Relaxed structures: Rb4CdCl6

In Rb4CdCl6, one Rb atom in 16 (8-fold site) was replaced by Na, K or Cs. All runs used one cell of 44 atoms, in which the atoms and the lattice relaxed.

Rb4CdCl6 (R-3c), relaxed in HSE06:
{"group": "R-3c", "cell": {"a": 12.619, "c": 15.713}, "sites": [["Cd", "6b", 0, 0, 0], ["Cl", "36f", 0.0284, 0.1852, 0.4019], ["Rb", "6a", 0, 0, 0.25], ["Rb", "18e", 0, 0.3744, 0.25]]}

Rb4CdCl6 (R-3c), relaxed in PBEsol:
{"group": "R-3c", "cell": {"a": 12.353, "c": 15.463}, "sites": [["Cd", "6b", 0, 0, 0], ["Cl", "36f", 0.0282, 0.1871, 0.4014], ["Rb", "6a", 0, 0, 0.25], ["Rb", "18e", 0, 0.3752, 0.25]]}

Rb4CdCl6 (R-3c), relaxed in r2SCAN:
{"group": "R-3c", "cell": {"a": 12.484, "c": 15.636}, "sites": [["Cd", "6b", 0, 0, 0], ["Cl", "36f", 0.0278, 0.1866, 0.4015], ["Rb", "6a", 0, 0, 0.25], ["Rb", "18e", 0, 0.374, 0.25]]}

Na substituting for Rb (8-fold site) in Rb4CdCl6 (R-3c), 1 in 16, relaxed in HSE06:
{"group": "C2", "cell": {"a": 21.556, "b": 12.682, "c": 12.605, "beta": 123.74}, "sites": [["Cd", "4c", 0.1234, 0.1215, 0.3773], ["Cd", "4c", 0.1258, 0.6245, 0.8756], ["Cl", "4c", 0.0173, 0.5591, 0.2719], ["Cl", "4c", 0.019, 0.0618, 0.7563], ["Cl", "4c", 0.0886, 0.2907, 0.2283], ["Cl", "4c", 0.093, 0.7925, 0.7341], ["Cl", "4c", 0.0938, 0.2298, 0.5278], ["Cl", "4c", 0.0963, 0.73, 0.0258], ["Cl", "4c", 0.1517, 0.0139, 0.2282], ["Cl", "4c", 0.1535, 0.9553, 0.5254], ["Cl", "4c", 0.1547, 0.5176, 0.7247], ["Cl", "4c", 0.1597, 0.4541, 0.0218], ["Cl", "4c", 0.231, 0.1867, 0.9787], ["Cl", "4c", 0.2352, 0.6875, 0.4797], ["Na", "2b", 0, 0.0557, 0.5], ["Rb", "2a", 0, 0.1201, 0], ["Rb", "2a", 0, 0.5001, 0], ["Rb", "2b", 0, 0.6317, 0.5], ["Rb", "4c", 0.0606, 0.8111, 0.2542], ["Rb", "4c", 0.0631, 0.3157, 0.7514], ["Rb", "4c", 0.1876, 0.4361, 0.4999], ["Rb", "4c", 0.1879, 0.9352, 0.0005], ["Rb", "4c", 0.2489, 0.1229, 0.7513], ["Rb", "4c", 0.2498, 0.7502, 0.7492]]}

Na substituting for Rb (8-fold site) in Rb4CdCl6 (R-3c), 1 in 16, relaxed in PBEsol:
{"group": "C2", "cell": {"a": 21.113, "b": 12.388, "c": 12.399, "beta": 123.73}, "sites": [["Cd", "4c", 0.1231, 0.1222, 0.3769], ["Cd", "4c", 0.1256, 0.625, 0.8753], ["Cl", "4c", 0.0186, 0.5583, 0.2729], ["Cl", "4c", 0.0207, 0.0603, 0.7604], ["Cl", "4c", 0.0884, 0.2935, 0.2267], ["Cl", "4c", 0.0921, 0.7961, 0.7321], ["Cl", "4c", 0.0929, 0.2313, 0.5269], ["Cl", "4c", 0.0954, 0.7315, 0.0262], ["Cl", "4c", 0.1512, 0.9533, 0.5256], ["Cl", "4c", 0.1535, 0.0134, 0.2289], ["Cl", "4c", 0.1554, 0.5171, 0.7241], ["Cl", "4c", 0.1602, 0.4521, 0.0226], ["Cl", "4c", 0.2301, 0.1887, 0.978], ["Cl", "4c", 0.2337, 0.6886, 0.4782], ["Na", "2b", 0, 0.0449, 0.5], ["Rb", "2a", 0, 0.1196, 0], ["Rb", "2a", 0, 0.5001, 0], ["Rb", "2b", 0, 0.6314, 0.5], ["Rb", "4c", 0.0605, 0.8116, 0.2535], ["Rb", "4c", 0.0628, 0.3153, 0.751], ["Rb", "4c", 0.1878, 0.4357, 0.499], ["Rb", "4c", 0.1883, 0.9354, 0.0008], ["Rb", "4c", 0.2486, 0.1232, 0.7511], ["Rb", "4c", 0.2497, 0.7495, 0.749]]}

Na substituting for Rb (8-fold site) in Rb4CdCl6 (R-3c), 1 in 16, relaxed in r2SCAN:
{"group": "C2", "cell": {"a": 21.324, "b": 12.525, "c": 12.528, "beta": 123.68}, "sites": [["Cd", "4c", 0.1231, 0.122, 0.377], ["Cd", "4c", 0.1257, 0.6249, 0.8754], ["Cl", "4c", 0.0182, 0.558, 0.2726], ["Cl", "4c", 0.0204, 0.0602, 0.7593], ["Cl", "4c", 0.0881, 0.2928, 0.2267], ["Cl", "4c", 0.0921, 0.7955, 0.7329], ["Cl", "4c", 0.0928, 0.2306, 0.5267], ["Cl", "4c", 0.0954, 0.7308, 0.0261], ["Cl", "4c", 0.1515, 0.9535, 0.5256], ["Cl", "4c", 0.1535, 0.0137, 0.2295], ["Cl", "4c", 0.1554, 0.5176, 0.7243], ["Cl", "4c", 0.1604, 0.4525, 0.0226], ["Cl", "4c", 0.2303, 0.1888, 0.9783], ["Cl", "4c", 0.234, 0.6888, 0.4785], ["Na", "2b", 0, 0.0465, 0.5], ["Rb", "2a", 0, 0.1188, 0], ["Rb", "2a", 0, 0.4984, 0], ["Rb", "2b", 0, 0.632, 0.5], ["Rb", "4c", 0.0612, 0.8107, 0.2537], ["Rb", "4c", 0.0635, 0.3149, 0.7514], ["Rb", "4c", 0.1871, 0.4363, 0.4986], ["Rb", "4c", 0.1876, 0.9361, 0.0009], ["Rb", "4c", 0.2485, 0.1232, 0.7511], ["Rb", "4c", 0.2497, 0.7511, 0.749]]}

K substituting for Rb (8-fold site) in Rb4CdCl6 (R-3c), 1 in 16, relaxed in HSE06:
{"group": "C2", "cell": {"a": 21.76, "b": 12.615, "c": 12.707, "beta": 124.53}, "sites": [["Cd", "4c", 0.1241, 0.1242, 0.3758], ["Cd", "4c", 0.1249, 0.6258, 0.8743], ["Cl", "4c", 0.0169, 0.5606, 0.2722], ["Cl", "4c", 0.0177, 0.0607, 0.7691], ["Cl", "4c", 0.0896, 0.2948, 0.2277], ["Cl", "4c", 0.0898, 0.7969, 0.727], ["Cl", "4c", 0.095, 0.2312, 0.5235], ["Cl", "4c", 0.0958, 0.7321, 0.0226], ["Cl", "4c", 0.1538, 0.017, 0.2289], ["Cl", "4c", 0.1545, 0.5188, 0.7268], ["Cl", "4c", 0.1565, 0.9539, 0.5232], ["Cl", "4c", 0.1598, 0.4544, 0.0218], ["Cl", "4c", 0.2333, 0.1897, 0.9792], ["Cl", "4c", 0.2339, 0.6884, 0.4779], ["K", "2b", 0, 0.0038, 0.5], ["Rb", "2a", 0, 0.1232, 0], ["Rb", "2a", 0, 0.4992, 0], ["Rb", "2b", 0, 0.6264, 0.5], ["Rb", "4c", 0.0624, 0.8119, 0.2511], ["Rb", "4c", 0.0629, 0.3126, 0.7497], ["Rb", "4c", 0.1872, 0.4372, 0.4999], ["Rb", "4c", 0.1873, 0.9379, 0.9997], ["Rb", "4c", 0.2494, 0.1247, 0.7506], ["Rb", "4c", 0.2497, 0.751, 0.7491]]}

K substituting for Rb (8-fold site) in Rb4CdCl6 (R-3c), 1 in 16, relaxed in PBEsol:
{"group": "C2", "cell": {"a": 21.304, "b": 12.345, "c": 12.486, "beta": 124.41}, "sites": [["Cd", "4c", 0.1242, 0.1243, 0.3757], ["Cd", "4c", 0.1248, 0.6258, 0.8742], ["Cl", "4c", 0.0181, 0.5595, 0.273], ["Cl", "4c", 0.0188, 0.0594, 0.7698], ["Cl", "4c", 0.0893, 0.2969, 0.2268], ["Cl", "4c", 0.0894, 0.7991, 0.726], ["Cl", "4c", 0.0942, 0.232, 0.5241], ["Cl", "4c", 0.0949, 0.733, 0.0233], ["Cl", "4c", 0.1548, 0.0162, 0.2281], ["Cl", "4c", 0.1553, 0.5178, 0.7262], ["Cl", "4c", 0.1571, 0.9518, 0.5239], ["Cl", "4c", 0.1601, 0.4524, 0.0225], ["Cl", "4c", 0.2321, 0.1909, 0.9783], ["Cl", "4c", 0.2326, 0.6897, 0.4771], ["K", "2b", 0, 0.004, 0.5], ["Rb", "2a", 0, 0.123, 0], ["Rb", "2a", 0, 0.5, 0], ["Rb", "2b", 0, 0.6263, 0.5], ["Rb", "4c", 0.0621, 0.8123, 0.2511], ["Rb", "4c", 0.0625, 0.313, 0.7498], ["Rb", "4c", 0.1877, 0.9375, 0.9997], ["Rb", "4c", 0.1877, 0.4367, 0.4997], ["Rb", "4c", 0.2495, 0.1247, 0.7506], ["Rb", "4c", 0.2498, 0.7501, 0.7492]]}

K substituting for Rb (8-fold site) in Rb4CdCl6 (R-3c), 1 in 16, relaxed in r2SCAN:
{"group": "C2", "cell": {"a": 21.529, "b": 12.476, "c": 12.622, "beta": 124.39}, "sites": [["Cd", "4c", 0.1241, 0.1243, 0.3758], ["Cd", "4c", 0.1248, 0.6259, 0.8741], ["Cl", "4c", 0.0178, 0.5594, 0.2728], ["Cl", "4c", 0.0185, 0.0592, 0.7694], ["Cl", "4c", 0.0891, 0.2965, 0.2269], ["Cl", "4c", 0.0892, 0.7989, 0.7259], ["Cl", "4c", 0.0941, 0.2315, 0.5238], ["Cl", "4c", 0.0949, 0.7327, 0.0229], ["Cl", "4c", 0.1549, 0.0167, 0.2285], ["Cl", "4c", 0.1553, 0.5183, 0.7265], ["Cl", "4c", 0.1571, 0.9521, 0.5237], ["Cl", "4c", 0.1602, 0.4528, 0.0223], ["Cl", "4c", 0.2325, 0.1912, 0.9787], ["Cl", "4c", 0.2329, 0.6898, 0.4773], ["K", "2b", 0, 0.0022, 0.5], ["Rb", "2a", 0, 0.1228, 0], ["Rb", "2a", 0, 0.4987, 0], ["Rb", "2b", 0, 0.6262, 0.5], ["Rb", "4c", 0.0627, 0.8117, 0.2511], ["Rb", "4c", 0.0631, 0.3124, 0.7499], ["Rb", "4c", 0.1871, 0.9382, 0.9996], ["Rb", "4c", 0.1871, 0.4373, 0.4996], ["Rb", "4c", 0.2494, 0.1248, 0.7506], ["Rb", "4c", 0.2498, 0.7514, 0.7491]]}

Cs substituting for Rb (8-fold site) in Rb4CdCl6 (R-3c), 1 in 16, relaxed in HSE06:
{"group": "C2", "cell": {"a": 21.996, "b": 12.643, "c": 12.841, "beta": 125.22}, "sites": [["Cd", "4c", 0.1255, 0.3735, 0.3766], ["Cd", "4c", 0.1262, 0.8762, 0.8737], ["Cl", "4c", 0.0153, 0.8113, 0.2761], ["Cl", "4c", 0.0162, 0.3109, 0.772], ["Cl", "4c", 0.0909, 0.0473, 0.7277], ["Cl", "4c", 0.0915, 0.5435, 0.2308], ["Cl", "4c", 0.0958, 0.481, 0.5222], ["Cl", "4c", 0.0968, 0.9834, 0.0198], ["Cl", "4c", 0.1541, 0.2671, 0.2293], ["Cl", "4c", 0.1549, 0.7698, 0.7265], ["Cl", "4c", 0.1601, 0.2035, 0.5232], ["Cl", "4c", 0.1635, 0.7049, 0.0205], ["Cl", "4c", 0.2326, 0.4401, 0.978], ["Cl", "4c", 0.2329, 0.9376, 0.4751], ["Cs", "2a", 0, 0.7472, 0], ["Rb", "2a", 0, 0.3733, 0], ["Rb", "2b", 0, 0.2498, 0.5], ["Rb", "2b", 0, 0.8775, 0.5], ["Rb", "4c", 0.0627, 0.062, 0.251], ["Rb", "4c", 0.0632, 0.5625, 0.7484], ["Rb", "4c", 0.1869, 0.189, 0.9998], ["Rb", "4c", 0.1871, 0.6872, 0.5008], ["Rb", "4c", 0.2495, 0.3754, 0.7513], ["Rb", "4c", 0.2496, 0.9999, 0.7484]]}

Cs substituting for Rb (8-fold site) in Rb4CdCl6 (R-3c), 1 in 16, relaxed in PBEsol:
{"group": "C2", "cell": {"a": 21.518, "b": 12.374, "c": 12.607, "beta": 125.03}, "sites": [["Cd", "4c", 0.1255, 0.3735, 0.3766], ["Cd", "4c", 0.126, 0.8761, 0.8738], ["Cl", "4c", 0.0167, 0.8102, 0.2768], ["Cl", "4c", 0.0175, 0.3097, 0.7727], ["Cl", "4c", 0.0905, 0.0494, 0.7272], ["Cl", "4c", 0.0909, 0.5455, 0.23], ["Cl", "4c", 0.0949, 0.4818, 0.523], ["Cl", "4c", 0.0959, 0.9844, 0.0209], ["Cl", "4c", 0.155, 0.2664, 0.2283], ["Cl", "4c", 0.1555, 0.7687, 0.7258], ["Cl", "4c", 0.1606, 0.2014, 0.524], ["Cl", "4c", 0.1637, 0.7027, 0.0215], ["Cl", "4c", 0.2315, 0.4413, 0.9773], ["Cl", "4c", 0.2317, 0.939, 0.4747], ["Cs", "2a", 0, 0.7479, 0], ["Rb", "2a", 0, 0.3735, 0], ["Rb", "2b", 0, 0.2505, 0.5], ["Rb", "2b", 0, 0.8777, 0.5], ["Rb", "4c", 0.0623, 0.0623, 0.2508], ["Rb", "4c", 0.0627, 0.5629, 0.7486], ["Rb", "4c", 0.1873, 0.1886, 0.0001], ["Rb", "4c", 0.1875, 0.6868, 0.5007], ["Rb", "4c", 0.2496, 0.3754, 0.7512], ["Rb", "4c", 0.2497, 0.9992, 0.7487]]}

Cs substituting for Rb (8-fold site) in Rb4CdCl6 (R-3c), 1 in 16, relaxed in r2SCAN:
{"group": "C2", "cell": {"a": 21.76, "b": 12.51, "c": 12.753, "beta": 125.05}, "sites": [["Cd", "4c", 0.1256, 0.3732, 0.3769], ["Cd", "4c", 0.1262, 0.8762, 0.8737], ["Cl", "4c", 0.0162, 0.8101, 0.2769], ["Cl", "4c", 0.017, 0.3095, 0.7724], ["Cl", "4c", 0.0906, 0.0492, 0.7277], ["Cl", "4c", 0.0911, 0.5449, 0.231], ["Cl", "4c", 0.095, 0.4812, 0.5229], ["Cl", "4c", 0.096, 0.9842, 0.0206], ["Cl", "4c", 0.155, 0.2668, 0.2286], ["Cl", "4c", 0.1555, 0.7693, 0.7259], ["Cl", "4c", 0.1607, 0.2015, 0.5236], ["Cl", "4c", 0.164, 0.7032, 0.021], ["Cl", "4c", 0.2318, 0.4414, 0.9775], ["Cl", "4c", 0.232, 0.9388, 0.4747], ["Cs", "2a", 0, 0.747, 0], ["Rb", "2a", 0, 0.3737, 0], ["Rb", "2b", 0, 0.2494, 0.5], ["Rb", "2b", 0, 0.8783, 0.5], ["Rb", "4c", 0.0629, 0.0617, 0.2506], ["Rb", "4c", 0.0633, 0.5623, 0.7484], ["Rb", "4c", 0.1867, 0.1894, 0.0003], ["Rb", "4c", 0.1869, 0.6873, 0.501], ["Rb", "4c", 0.2495, 0.3753, 0.7513], ["Rb", "4c", 0.2497, 0.0003, 0.7486]]}
